Crystal record: Ni3AuGe6 (R-3m)

The starting structure is that of Ni3AuSi6 (R-3m), with Si replaced by Ge.

Method
VASP relaxed the atoms and the lattice in PBE, with PBE PAW potentials (Ni_pv, Ge_d, Au), a 520 eV cutoff, Gaussian smearing of 0.1 eV and 8×8×8 k-points along the computed cell's own vectors. The spins are collinear and spin–orbit coupling is left out, so no moment has an orbital part. An atom's moment is the part within a sphere round it, so the atoms' moments needn't add up to the cell's.

Computing times, on virtual CPUs of a shared Intel Xeon server
Method | k-points | Work | Runs | Total CPU time
PBE (VASP) | 8×8×8 | 1 cell of 10 atoms, relaxed | 7 | 17 h
A total includes any relaxation, mostly from another method's geometry, and further runs for band edges, spin states, other properties or references, whose cells and meshes can differ.

The PBE formation energy is against the pure elements, each relaxed by the same method, and has no fitted corrections. In a test on known compounds, such values lay typically 0.05 eV per atom from measured enthalpies, and over 0.18 in one case of ten. It doesn't show whether the crystal is stable against other compounds.

Results
Property | Method and value
Net spin moment of the 10-atom cell | PBE gives 0.00 μB
Formation energy | PBE gives −0.170 eV/atom
Volume | PBE gives 16.24 Å³ per atom

In PBE the state given has no atom with a moment of 0.1 μB or more, and no gap or one of under 0.1 eV. Its spins started with sizes of 1.5 μB on Ni. The crystal was first relaxed from a start with parallel spins, and two other patterns of signs were then tried at that geometry. Both ended with much the same moments as the first. An order that wasn't tried may lie lower. The relaxation kept the symmetry of the atoms and their starting spins. Any distortions of under 0.02 Å were then averaged out.

Structure
The crystal is trigonal (R-3m). Its 10-atom cell in extended XYZ format, in Å:
10
Lattice="1.9821 3.4331 0 -1.9821 3.4331 0 0 -2.2887 11.9319" pbc="T T T"
Ni 0 2.289 5.966
Ni 0 0 2.617
Ni 0 4.577 9.315
Ge 0 0 10.373
Ge 0 4.577 1.559
Ge 0 2.289 3.449
Ge 0 2.289 8.483
Ge 0 0 5.057
Ge 0 4.577 6.875
Au 0 0 0

Spin moments in μB, in the same order of atoms:
PBE: 0.00 0.00 0.00 0.00 0.00 0.00 0.00 0.00 0.00 0.00